Relaxed structures: Ge

Films of Ge were cut with (0001), (10-10) or (10-11) faces. Hydrogen caps every broken bond. The in-plane lattice was held at the bulk's, and all atoms relaxed.

The (0001) surface of Ge (P63/mmc), 13.2 Å film, hydrogen-capped, relaxed in PBEsol (GPAW):
10
Lattice="4.0072 0 0 -2.0036 3.4703 0 0 0 26.859" pbc="T T F"
H 2.004 1.157 6.548
Ge 2.004 1.157 8.114
Ge 0 2.314 8.902
Ge 0 2.314 11.367
Ge 2.004 1.157 12.196
Ge 2.004 1.157 14.663
Ge 0 2.314 15.492
Ge 0 2.314 17.957
Ge 2.004 1.157 18.745
H 2.004 1.157 20.311

The (10-11) surface of Ge (P63/mmc), 7.7 Å film, hydrogen-capped, relaxed in PBEsol (GPAW):
16
Lattice="4.0072 0 0 -2.0036 7.4616 0 0 0 22.8719" pbc="T T F"
H 0 7.346 6.557
H 0 2.745 7.916
Ge 2.004 0.165 8.096
H 0 4.406 8.138
Ge 0 1.387 8.69
Ge 0 5.5 9.256
Ge 2.004 5.236 10.624
Ge 0 1.795 11.103
Ge 2.004 3.047 11.769
Ge 2.004 7.067 12.248
Ge 0 6.804 13.616
Ge 2.004 3.455 14.182
H 2.004 0.436 14.734
Ge 0 4.677 14.776
H 2.004 2.097 14.955
H 0 4.958 16.315
